Relaxed structures: AgCuGa2Se4

Biaxial strain was applied to AgCuGa2Se4 in the (001) plane. Positive strain is tensile. The atoms and the rest of the lattice relaxed, so that the only stress is the imposed one.

AgCuGa2Se4 (I-4), -2% biaxial strain in the (001) plane, relaxed in PBEsol (GPAW):
{"group": "I-4", "cell": {"a": 5.625, "c": 11.499}, "sites": [["Ag", "2c", 0, 0.5, 0.25], ["Cu", "2a", 0, 0, 0], ["Ga", "2b", 0, 0, 0.5], ["Ga", "2d", 0, 0.5, 0.75], ["Se", "8g", 0.2358, 0.7442, 0.8813]]}

AgCuGa2Se4 (I-4), -1% biaxial strain in the (001) plane, relaxed in PBEsol (GPAW):
{"group": "I-4", "cell": {"a": 5.682, "c": 11.352}, "sites": [["Ag", "2c", 0, 0.5, 0.25], ["Cu", "2a", 0, 0, 0], ["Ga", "2b", 0, 0, 0.5], ["Ga", "2d", 0, 0.5, 0.75], ["Se", "8g", 0.2359, 0.7435, 0.8813]]}

AgCuGa2Se4 (I-4), +1% biaxial strain in the (001) plane, relaxed in PBEsol (GPAW):
{"group": "I-4", "cell": {"a": 5.797, "c": 11.053}, "sites": [["Ag", "2c", 0, 0.5, 0.25], ["Cu", "2a", 0, 0, 0], ["Ga", "2b", 0, 0, 0.5], ["Ga", "2d", 0, 0.5, 0.75], ["Se", "8g", 0.236, 0.7422, 0.8814]]}

AgCuGa2Se4 (I-4), +2% biaxial strain in the (001) plane, relaxed in PBEsol (GPAW):
{"group": "I-4", "cell": {"a": 5.854, "c": 10.9}, "sites": [["Ag", "2c", 0, 0.5, 0.25], ["Cu", "2a", 0, 0, 0], ["Ga", "2b", 0, 0, 0.5], ["Ga", "2d", 0, 0.5, 0.75], ["Se", "8g", 0.2361, 0.7416, 0.8815]]}

AgCuGa2Se4 (I-4), +2% biaxial strain in the (001) plane, other dimensions held, relaxed in PBEsol (GPAW):
{"group": "I-4", "cell": {"a": 5.854, "c": 11.203}, "sites": [["Ag", "2c", 0, 0.5, 0.25], ["Cu", "2a", 0, 0, 0], ["Ga", "2b", 0, 0, 0.5], ["Ga", "2d", 0, 0.5, 0.75], ["Se", "8g", 0.2361, 0.7415, 0.8813]]}
